Relaxed structures from a DFT study of Au on Hf's site in HfO2 (P21/c)

They can include metastable forms and reference structures, such as a clean host or a free molecule. Learned potentials proposed many of the starting structures, and made any amorphous part.

A periodic cell (AuHf23O48, charge -1), relaxed in HSE06:
72
Lattice="5.9776 -5.1817 -5.2301 5.9776 5.1817 -5.2301 3.3847 0 10.4407" pbc="T T T"
O 8.449 0.82 -7.043
Hf 10.274 -0.188 -6.822
Hf 7.362 -2.734 -6.349
Hf 7.319 2.32 -6.337
O 9.046 -1.688 -6.032
O 10.853 1.251 -5.299
O 6.217 -1.278 -5.126
O 11.371 -1.237 -5.098
O 6.179 3.795 -5.138
O 8.044 -3.277 -4.365
O 8.051 1.736 -4.429
Hf 9.793 2.788 -4.173
Hf 9.826 -2.322 -4.146
Hf 6.886 0.199 -3.719
Hf 11.986 0.243 -3.708
O 8.641 -0.823 -3.433
O 5.308 1.253 -2.761
O 10.433 1.344 -2.722
O 5.123 -3.734 -2.608
O 5.835 -1.317 -2.521
O 10.918 -1.321 -2.493
O 5.641 3.69 -2.436
O 2.537 0.896 -1.815
O 7.619 0.868 -1.829
O 12.739 0.864 -1.812
O 7.625 -4.301 -1.638
Hf 14.416 -0.26 -1.586
Hf 4.244 -0.235 -1.548
Hf 9.327 -0.216 -1.535
Hf 6.439 -2.85 -1.128
Hf 6.433 2.361 -1.106
O 3.045 -1.74 -0.827
O 8.162 -1.705 -0.811
O 8.173 3.421 -0.843
O 4.867 1.263 -0.127
O 9.987 1.257 -0.131
O 10.47 -1.258 0.106
O 5.348 -1.243 0.093
Au 1.208 0.162 0.816
O 7.175 1.719 0.809
O 12.29 1.72 0.781
O 7.153 -3.407 0.853
Hf 8.9 2.793 1.049
Hf 8.885 -2.375 1.062
Hf 5.993 0.208 1.525
Hf 11.128 0.216 1.505
O 2.694 -0.782 1.712
O 7.723 -0.86 1.8
O 12.813 -0.88 1.769
O 7.736 4.318 1.778
O 9.576 -3.85 2.466
O 9.545 1.33 2.466
O 4.456 1.363 2.488
O 4.898 -1.336 2.705
O 10.026 -1.333 2.707
O 10.038 3.835 2.713
O 6.74 0.849 3.418
Hf 3.272 -0.17 3.677
Hf 8.454 -0.233 3.691
Hf 5.573 -2.79 4.133
Hf 5.575 2.362 4.141
O 7.307 -1.75 4.406
O 7.291 3.441 4.407
O 9.165 -3.96 5.051
O 9.136 1.221 5.083
O 4.021 1.255 5.105
O 4.488 -1.258 5.335
O 6.321 1.701 6.02
Hf 8.06 -2.41 6.349
Hf 8.03 2.793 6.349
Hf 5.145 0.206 6.742
O 6.863 -0.901 7.032

A periodic cell (AuHf23O48, charge -2, atomic moments summing to 1 μB), relaxed in HSE06:
72
Lattice="5.9776 -5.1817 -5.2301 5.9776 5.1817 -5.2301 3.3847 0 10.4407" pbc="T T T"
O 8.449 0.819 -7.044
Hf 10.274 -0.195 -6.828
Hf 7.351 -2.765 -6.318
Hf 7.312 2.341 -6.336
O 9.058 -1.689 -6.063
O 10.872 1.232 -5.308
O 6.115 3.758 -5.229
O 6.223 -1.255 -5.131
O 11.377 -1.243 -5.109
O 8.031 -3.198 -4.381
O 8.044 1.745 -4.435
Hf 9.798 -2.326 -4.164
Hf 9.808 2.783 -4.165
Hf 6.884 0.206 -3.726
Hf 11.991 0.234 -3.709
O 8.654 -0.786 -3.444
O 5.308 1.256 -2.77
O 10.427 1.342 -2.725
O 5.13 -3.734 -2.607
O 5.846 -1.323 -2.529
O 10.907 -1.321 -2.501
O 5.645 3.686 -2.449
O 2.541 0.887 -1.822
O 7.614 0.866 -1.822
O 12.724 0.861 -1.821
O 7.641 -4.316 -1.61
Hf 4.244 -0.244 -1.56
Hf 14.431 -0.238 -1.568
Hf 9.329 -0.211 -1.538
Hf 6.448 -2.857 -1.133
Hf 6.427 2.36 -1.107
O 3.057 -1.748 -0.831
O 8.173 -1.715 -0.824
O 8.168 3.413 -0.828
O 4.868 1.254 -0.135
O 9.985 1.258 -0.131
O 5.359 -1.251 0.085
O 10.467 -1.255 0.105
O 7.173 1.721 0.811
O 12.284 1.73 0.79
O 7.154 -3.4 0.86
Au 1.204 0.122 0.891
Hf 8.896 -2.378 1.061
Hf 8.898 2.797 1.053
Hf 5.995 0.203 1.524
Hf 11.129 0.217 1.507
O 2.785 -0.872 1.804
O 12.82 -0.867 1.752
O 7.743 -0.849 1.784
O 7.739 4.323 1.778
O 9.586 -3.863 2.447
O 9.547 1.335 2.468
O 4.456 1.356 2.478
O 4.999 -1.346 2.72
O 10.027 -1.343 2.711
O 10.049 3.84 2.69
O 6.754 0.866 3.404
Hf 3.291 -0.198 3.678
Hf 8.46 -0.236 3.687
Hf 5.587 -2.794 4.133
Hf 5.57 2.365 4.126
O 7.29 -1.717 4.409
O 7.239 3.472 4.394
O 9.043 -3.862 4.979
O 9.132 1.21 5.078
O 4.032 1.26 5.104
O 4.482 -1.257 5.329
O 6.33 1.698 6.004
Hf 8.085 -2.432 6.322
Hf 8.032 2.802 6.318
Hf 5.158 0.204 6.734
O 6.873 -0.902 7.023

A periodic cell (AuHf23O48, charge -3), relaxed in HSE06:
72
Lattice="5.9776 -5.1817 -5.2301 5.9776 5.1817 -5.2301 3.3847 0 10.4407" pbc="T T T"
O 8.455 0.876 -7.13
Hf 10.244 -0.159 -6.849
Hf 7.306 -2.77 -6.366
Hf 7.291 2.379 -6.356
O 9.023 -1.625 -6.079
O 10.886 1.248 -5.323
O 6.154 3.823 -5.28
O 6.217 -1.215 -5.156
O 11.358 -1.218 -5.106
O 8.111 1.599 -4.59
O 8.018 -3.208 -4.507
Hf 9.789 -2.285 -4.209
Hf 9.789 2.758 -4.197
Hf 6.879 0.228 -3.757
Hf 12.018 0.244 -3.696
O 8.621 -0.827 -3.42
O 8.427 3.579 -2.995
O 5.334 1.292 -2.809
O 10.449 1.358 -2.751
O 5.15 -3.708 -2.624
O 5.856 -1.296 -2.538
O 10.905 -1.284 -2.507
O 5.606 3.729 -2.45
O 2.542 0.904 -1.857
O 7.654 0.934 -1.865
O 12.725 0.904 -1.818
O 7.673 -4.254 -1.582
Hf 4.248 -0.212 -1.586
Hf 9.331 -0.189 -1.549
Hf 14.483 -0.184 -1.513
Hf 6.436 -2.826 -1.14
Hf 6.476 2.425 -1.145
O 3.072 -1.752 -0.868
O 8.15 -1.661 -0.813
O 8.076 3.581 -0.61
O 4.91 1.308 -0.193
O 9.983 1.3 -0.156
O 5.337 -1.215 0.074
O 10.455 -1.226 0.085
O 12.291 1.764 0.747
O 7.199 1.726 0.787
O 7.155 -3.376 0.861
Hf 8.894 -2.346 1.047
Hf 8.899 2.849 1.095
Au 2.058 0.04 1.168
Hf 5.997 0.253 1.491
Hf 11.132 0.259 1.477
O 12.814 -0.829 1.72
O 7.724 -0.832 1.778
O 7.731 4.329 1.864
O 9.602 -3.841 2.404
O 4.474 1.409 2.443
O 9.537 1.36 2.467
O 4.946 -1.269 2.666
O 10.008 -1.309 2.679
O 10.077 3.88 2.653
O 6.763 0.92 3.374
Hf 3.27 -0.238 3.686
Hf 8.456 -0.199 3.669
Hf 5.591 -2.76 4.105
Hf 5.581 2.399 4.116
O 7.254 -1.645 4.388
O 7.222 3.544 4.407
O 9.025 -3.762 4.904
O 4.046 1.275 5.08
O 9.114 1.252 5.06
O 4.483 -1.238 5.298
O 6.353 1.736 5.981
Hf 8.116 -2.44 6.281
Hf 8.079 2.876 6.27
Hf 5.19 0.235 6.698
O 6.898 -0.873 6.995

A periodic cell (AuHf23O48, charge +1), relaxed in DD-RSH-CAM:
72
Lattice="5.9776 -5.1817 -5.2301 5.9776 5.1817 -5.2301 3.3847 0 10.4407" pbc="T T T"
O 8.503 0.907 -7.056
Hf 10.131 -0.253 -6.719
Hf 7.332 2.395 -6.335
O 8.958 -1.734 -5.939
O 10.848 1.271 -5.412
O 11.269 -1.273 -5.102
O 6.171 -1.174 -5.118
O 6.188 4.139 -5.009
O 8.071 1.709 -4.462
O 7.938 -3.593 -4.401
Hf 9.776 2.766 -4.185
Hf 9.728 -2.398 -4.11
Hf 6.87 0.249 -3.71
Hf 11.997 0.21 -3.736
O 8.543 -0.906 -3.396
O 5.38 -3.916 -2.827
O 10.423 1.312 -2.791
O 5.327 1.387 -2.737
O 10.858 -1.35 -2.512
O 5.739 -1.337 -2.502
O 5.862 3.892 -2.47
O 2.504 0.915 -1.85
O 12.718 0.917 -1.898
O 7.662 -4.273 -1.838
O 7.633 0.898 -1.849
Hf 4.184 -0.2 -1.544
Hf 9.329 -0.214 -1.548
Hf 14.438 -0.137 -1.541
Hf 6.419 -2.74 -1.098
Hf 6.479 2.344 -1.054
O 3.037 -1.688 -0.775
O 8.131 -1.691 -0.799
O 8.147 3.509 -0.776
O 10.003 1.26 -0.154
O 4.889 1.246 -0.121
O 5.357 -1.276 0.108
O 10.45 -1.249 0.116
O 7.192 -3.494 0.713
O 12.314 1.682 0.745
O 7.215 1.688 0.768
Hf 8.887 -2.36 1.06
Hf 8.897 2.831 1.099
Hf 6.012 0.221 1.514
Hf 11.123 0.22 1.501
O 2.655 -0.883 1.844
O 7.695 -0.904 1.838
Au 0.972 0.108 1.778
O 7.695 4.29 1.831
O 12.823 -0.916 1.888
O 9.584 -3.848 2.396
O 4.462 1.317 2.486
O 9.593 1.337 2.454
O 4.881 -1.353 2.725
O 10.001 -1.335 2.724
O 9.998 3.857 2.761
O 6.778 0.927 3.358
Hf 3.439 -0.244 3.745
Hf 8.457 -0.193 3.685
Hf 5.582 -2.826 4.129
Hf 10.624 -2.829 4.096
Hf 5.603 2.39 4.119
O 7.298 3.533 4.446
O 7.207 -1.615 4.451
O 8.955 -3.691 4.852
O 4.053 1.26 5.059
O 9.152 1.361 5.073
O 4.474 -1.249 5.363
O 6.359 1.717 5.967
Hf 8.043 -2.366 6.233
Hf 8.032 2.854 6.277
Hf 5.178 0.24 6.73
O 6.833 -0.893 7.055

A periodic cell (AuHf23O48, atomic moments summing to 1 μB), relaxed in DD-RSH-CAM:
72
Lattice="5.9776 -5.1817 -5.2301 5.9776 5.1817 -5.2301 3.3847 0 10.4407" pbc="T T T"
O 8.479 0.924 -7.074
Hf 10.144 -0.247 -6.744
Hf 7.275 -2.819 -6.347
Hf 7.319 2.4 -6.325
O 8.978 -1.693 -5.969
O 10.854 1.276 -5.409
O 6.175 -1.179 -5.117
O 11.287 -1.244 -5.068
O 6.177 4.076 -4.999
O 8.037 -3.426 -4.485
O 8.075 1.709 -4.459
Hf 9.783 2.78 -4.188
Hf 9.749 -2.363 -4.121
Hf 6.874 0.24 -3.72
Hf 11.998 0.222 -3.722
O 8.561 -0.884 -3.387
O 5.359 -3.945 -2.816
O 5.312 1.273 -2.762
O 10.435 1.334 -2.779
O 5.755 -1.376 -2.508
O 10.872 -1.322 -2.48
O 5.637 3.707 -2.38
O 7.687 -4.256 -1.854
O 2.518 0.906 -1.859
O 12.732 0.92 -1.877
O 7.628 0.902 -1.849
Hf 4.2 -0.221 -1.556
Hf 9.322 -0.207 -1.539
Hf 14.447 -0.151 -1.52
Hf 6.428 -2.774 -1.111
Hf 6.442 2.332 -1.066
O 3.034 -1.691 -0.777
O 8.129 -1.689 -0.798
O 8.129 3.512 -0.791
O 9.998 1.274 -0.153
O 4.888 1.245 -0.131
O 5.362 -1.269 0.102
O 10.436 -1.241 0.122
O 7.196 -3.491 0.722
O 12.314 1.692 0.741
O 7.208 1.697 0.784
Hf 8.888 -2.356 1.065
Hf 8.881 2.839 1.09
Hf 6.012 0.227 1.516
Hf 11.107 0.24 1.503
O 2.688 -0.883 1.831
O 7.696 -0.898 1.837
O 12.772 -0.894 1.842
Au 0.985 0.087 1.769
O 7.698 4.297 1.84
O 9.592 -3.847 2.391
O 4.476 1.34 2.479
O 9.562 1.355 2.455
O 4.909 -1.339 2.731
O 9.996 -1.319 2.726
O 10.002 3.866 2.761
O 6.773 0.923 3.371
Hf 3.426 -0.238 3.726
Hf 8.458 -0.192 3.693
Hf 5.59 -2.815 4.13
Hf 5.604 2.397 4.126
O 7.226 -1.628 4.448
O 7.295 3.527 4.455
O 8.991 -3.708 4.862
O 4.051 1.263 5.055
O 9.15 1.347 5.075
O 4.464 -1.245 5.357
O 6.347 1.712 5.977
Hf 8.061 -2.393 6.242
Hf 8.023 2.845 6.32
Hf 5.178 0.232 6.728
O 6.837 -0.913 7.047

A periodic cell (AuHf23O48, charge -1), relaxed in DD-RSH-CAM:
72
Lattice="5.9776 -5.1817 -5.2301 5.9776 5.1817 -5.2301 3.3847 0 10.4407" pbc="T T T"
O 8.462 0.851 -7.078
Hf 10.261 -0.182 -6.818
Hf 7.374 -2.741 -6.355
Hf 7.324 2.318 -6.338
O 9.028 -1.654 -6.01
O 10.875 1.255 -5.304
O 6.199 -1.293 -5.119
O 11.351 -1.23 -5.089
O 6.163 3.777 -5.125
O 8.078 1.705 -4.456
O 8.074 -3.306 -4.413
Hf 9.791 2.797 -4.171
Hf 4.668 -2.408 -4.084
Hf 9.821 -2.313 -4.144
Hf 6.889 0.197 -3.724
Hf 11.993 0.25 -3.707
O 8.618 -0.847 -3.408
O 5.319 1.237 -2.774
O 10.457 1.351 -2.73
O 5.135 -3.736 -2.606
O 5.829 -1.312 -2.506
O 10.897 -1.316 -2.482
O 5.602 3.673 -2.42
O 7.636 0.9 -1.863
O 2.548 0.906 -1.831
O 12.762 0.889 -1.836
O 7.661 -4.242 -1.671
Hf 14.409 -0.269 -1.585
Hf 4.242 -0.238 -1.541
Hf 9.322 -0.214 -1.533
Hf 6.447 -2.844 -1.124
Hf 6.429 2.352 -1.108
O 3.033 -1.72 -0.8
O 8.148 -1.668 -0.779
O 8.14 3.458 -0.82
O 4.878 1.266 -0.141
O 9.998 1.262 -0.143
O 10.459 -1.256 0.12
O 5.334 -1.235 0.109
O 7.18 -3.431 0.833
Au 1.221 0.144 0.794
O 7.197 1.689 0.779
O 12.311 1.691 0.751
Hf 8.895 2.796 1.05
Hf 8.886 -2.368 1.066
Hf 6.003 0.216 1.524
Hf 11.125 0.224 1.498
O 2.673 -0.8 1.73
O 7.706 -0.889 1.836
O 12.79 -0.897 1.787
O 7.713 4.283 1.811
O 9.589 -3.849 2.446
O 9.553 1.33 2.452
O 4.486 1.37 2.478
O 4.88 -1.335 2.712
O 10.017 -1.335 2.723
O 10.019 3.83 2.726
O 6.769 0.884 3.393
Hf 3.265 -0.169 3.673
Hf 8.449 -0.241 3.697
Hf 5.577 -2.793 4.13
Hf 5.577 2.36 4.137
O 7.275 -1.715 4.436
O 7.265 3.469 4.438
O 9.192 -3.975 5.038
O 9.164 1.209 5.075
O 4.035 1.251 5.091
O 4.475 -1.262 5.353
O 6.329 1.671 5.994
Hf 8.011 2.788 6.357
Hf 5.145 0.204 6.744
O 6.852 -0.925 7.061

A periodic cell (AuHf23O48, charge -2, atomic moments summing to 1 μB), relaxed in DD-RSH-CAM:
72
Lattice="5.9776 -5.1817 -5.2301 5.9776 5.1817 -5.2301 3.3847 0 10.4407" pbc="T T T"
O 8.461 0.852 -7.082
Hf 10.259 -0.189 -6.826
Hf 7.362 -2.77 -6.326
Hf 7.314 2.338 -6.338
O 9.04 -1.646 -6.043
O 10.896 1.231 -5.314
O 6.097 3.744 -5.223
O 6.205 -1.265 -5.125
O 11.363 -1.24 -5.104
O 8.071 1.714 -4.463
O 8.074 -3.223 -4.434
Hf 9.799 -2.311 -4.166
Hf 9.808 2.788 -4.162
Hf 6.886 0.205 -3.735
Hf 11.998 0.239 -3.711
O 8.637 -0.802 -3.425
O 5.318 1.238 -2.784
O 10.454 1.352 -2.732
O 5.14 -3.737 -2.607
O 5.841 -1.319 -2.515
O 10.887 -1.315 -2.489
O 5.603 3.67 -2.439
O 7.632 0.903 -1.859
O 2.549 0.893 -1.835
O 12.749 0.886 -1.843
O 7.676 -4.258 -1.654
Hf 4.24 -0.252 -1.555
Hf 14.43 -0.245 -1.564
Hf 9.32 -0.207 -1.539
Hf 6.453 -2.853 -1.129
Hf 6.421 2.352 -1.11
O 3.039 -1.722 -0.798
O 8.151 -1.673 -0.793
O 8.132 3.452 -0.799
O 4.88 1.252 -0.152
O 9.996 1.263 -0.146
O 5.344 -1.246 0.103
O 10.453 -1.25 0.118
O 7.18 -3.427 0.838
O 7.195 1.687 0.78
O 12.307 1.697 0.755
Au 1.197 0.111 0.916
Hf 8.895 -2.373 1.064
Hf 8.89 2.801 1.056
Hf 6.005 0.209 1.524
Hf 11.124 0.228 1.5
O 2.77 -0.907 1.84
O 7.723 -0.884 1.821
O 12.793 -0.888 1.767
O 7.714 4.286 1.816
O 9.597 -3.863 2.425
O 9.551 1.336 2.451
O 4.485 1.364 2.467
O 4.995 -1.331 2.739
O 10.016 -1.346 2.723
O 10.032 3.838 2.702
O 6.778 0.893 3.384
Hf 3.286 -0.199 3.682
Hf 8.456 -0.243 3.693
Hf 5.594 -2.794 4.128
Hf 5.572 2.361 4.121
O 7.271 -1.694 4.434
O 7.223 3.489 4.423
O 9.074 -3.866 4.976
O 9.158 1.202 5.068
O 4.045 1.259 5.089
O 4.467 -1.26 5.345
O 6.335 1.671 5.981
Hf 8.082 -2.432 6.325
Hf 8.012 2.795 6.322
Hf 5.155 0.2 6.736
O 6.86 -0.93 7.048

A periodic cell (AuHf23O48, charge -3), relaxed in DD-RSH-CAM:
72
Lattice="5.9776 -5.1817 -5.2301 5.9776 5.1817 -5.2301 3.3847 0 10.4407" pbc="T T T"
O 8.473 0.906 -7.153
Hf 10.239 -0.161 -6.849
Hf 7.313 -2.775 -6.371
Hf 7.294 2.379 -6.354
O 9.012 -1.593 -6.061
O 10.906 1.246 -5.326
O 6.126 3.801 -5.287
O 6.197 -1.222 -5.144
O 11.34 -1.212 -5.096
O 8.118 1.582 -4.598
O 8.045 -3.206 -4.548
Hf 9.782 -2.269 -4.207
Hf 9.789 2.753 -4.192
Hf 6.878 0.223 -3.762
Hf 12.018 0.251 -3.697
O 8.602 -0.838 -3.398
O 8.445 3.58 -2.992
O 5.346 1.275 -2.824
O 10.467 1.369 -2.754
O 5.167 -3.712 -2.626
O 5.854 -1.299 -2.523
O 10.884 -1.267 -2.495
O 5.58 3.702 -2.44
O 2.554 0.911 -1.881
O 7.652 0.942 -1.878
O 12.743 0.926 -1.841
O 7.698 -4.224 -1.598
Hf 4.249 -0.224 -1.586
Hf 9.321 -0.186 -1.542
Hf 14.475 -0.192 -1.513
Hf 6.446 -2.831 -1.136
Hf 6.468 2.408 -1.14
O 3.058 -1.731 -0.834
O 8.142 -1.641 -0.79
O 8.053 3.597 -0.602
O 4.92 1.307 -0.208
O 10.002 1.308 -0.161
O 5.324 -1.211 0.089
O 10.437 -1.22 0.101
O 12.319 1.732 0.714
O 7.173 -3.39 0.85
O 7.221 1.703 0.769
Hf 8.893 -2.34 1.055
Hf 8.892 2.855 1.096
Au 2.035 0.052 1.162
Hf 6 0.256 1.492
Hf 11.138 0.266 1.474
O 12.792 -0.852 1.746
O 7.709 -0.855 1.809
O 7.707 4.304 1.888
O 9.621 -3.837 2.382
O 4.494 1.417 2.422
O 9.551 1.368 2.45
O 4.94 -1.255 2.68
O 10.001 -1.304 2.695
O 10.067 3.888 2.659
O 6.776 0.94 3.361
Hf 3.264 -0.248 3.698
Hf 8.451 -0.204 3.673
Hf 5.599 -2.762 4.1
Hf 5.581 2.4 4.107
O 7.247 -1.631 4.41
O 7.194 3.573 4.439
O 9.04 -3.762 4.887
O 9.134 1.237 5.043
O 4.069 1.272 5.059
O 4.465 -1.239 5.308
O 6.369 1.713 5.955
Hf 8.117 -2.446 6.281
Hf 8.064 2.871 6.273
Hf 5.194 0.234 6.693
O 6.884 -0.909 7.018
